Relaxed structures: Cs2MoOCl5

In Cs2MoOCl5, every Cs atom was replaced by K or Rb. Each began in the structure of Cs2MoOCl5, and the atoms and the lattice relaxed within its symmetry.

Cs2MoOCl5 (I4mm), spin-polarized, relaxed in PBEsol (VASP):
{"group": "I4mm", "cell": {"a": 7.154, "c": 10.191}, "sites": [["Cl", "2a", 0, 0, 0.48], ["Cl", "8c", 0.235, 0.235, 0.2521], ["Cs", "4b", 0, 0.5, 0.0007], ["Mo", "2a", 0, 0, 0.231], ["O", "2a", 0, 0, 0.0651]]}

K2MoOCl5 (I4mm), spin-polarized, unstable to distortion according to a learned potential, relaxed in HSE06 (VASP):
{"group": "I4mm", "cell": {"a": 7.106, "c": 9.597}, "sites": [["Cl", "2a", 0, 0, 0.4926], ["Cl", "8c", 0.2373, 0.2373, 0.2524], ["K", "4b", 0, 0.5, 0.4987], ["Mo", "2a", 0, 0, 0.23], ["O", "2a", 0, 0, 0.0563]]}

K2MoOCl5 (I4mm), spin-polarized, unstable to distortion according to a learned potential, relaxed in PBEsol (VASP):
{"group": "I4mm", "cell": {"a": 6.943, "c": 9.356}, "sites": [["Cl", "2a", 0, 0, 0.4967], ["Cl", "8c", 0.2419, 0.2419, 0.2529], ["K", "4b", 0, 0.5, 0.0001], ["Mo", "2a", 0, 0, 0.2291], ["O", "2a", 0, 0, 0.0483]]}

Rb2MoOCl5 (I4mm), spin-polarized, relaxed in PBEsol (VASP):
{"group": "I4mm", "cell": {"a": 7.017, "c": 9.707}, "sites": [["Cl", "2a", 0, 0, 0.4896], ["Cl", "8c", 0.2395, 0.2395, 0.2524], ["Mo", "2a", 0, 0, 0.2299], ["O", "2a", 0, 0, 0.0557], ["Rb", "4b", 0, 0.5, 0.0005]]}

Rb2MoOCl5 (I4mm), held on the lattice of Cs2MoOCl5, spin-polarized, relaxed in HSE06 (VASP):
{"group": "I4mm", "cell": {"a": 7.379, "c": 10.463}, "sites": [["Cl", "2a", 0, 0, 0.4765], ["Cl", "8c", 0.2291, 0.2291, 0.252], ["Mo", "2a", 0, 0, 0.2321], ["O", "2a", 0, 0, 0.0729], ["Rb", "4b", 0, 0.5, 0.4982]]}

Rb2MoOCl5 (I4mm), held on the lattice of Cs2MoOCl5, spin-polarized, relaxed in PBEsol (VASP):
{"group": "I4mm", "cell": {"a": 7.154, "c": 10.191}, "sites": [["Cl", "2a", 0, 0, 0.4806], ["Cl", "8c", 0.2352, 0.2352, 0.2525], ["Mo", "2a", 0, 0, 0.2312], ["O", "2a", 0, 0, 0.0654], ["Rb", "4b", 0, 0.5, 0.4994]]}

Rb2MoOCl5 (I4mm), held on the lattice of Cs2MoOCl5, spin-polarized, relaxed in r2SCAN (VASP):
{"group": "I4mm", "cell": {"a": 7.245, "c": 10.352}, "sites": [["Cl", "2a", 0, 0, 0.4793], ["Cl", "8c", 0.2343, 0.2343, 0.2517], ["Mo", "2a", 0, 0, 0.2314], ["O", "2a", 0, 0, 0.0687], ["Rb", "4b", 0, 0.5, 0.4999]]}
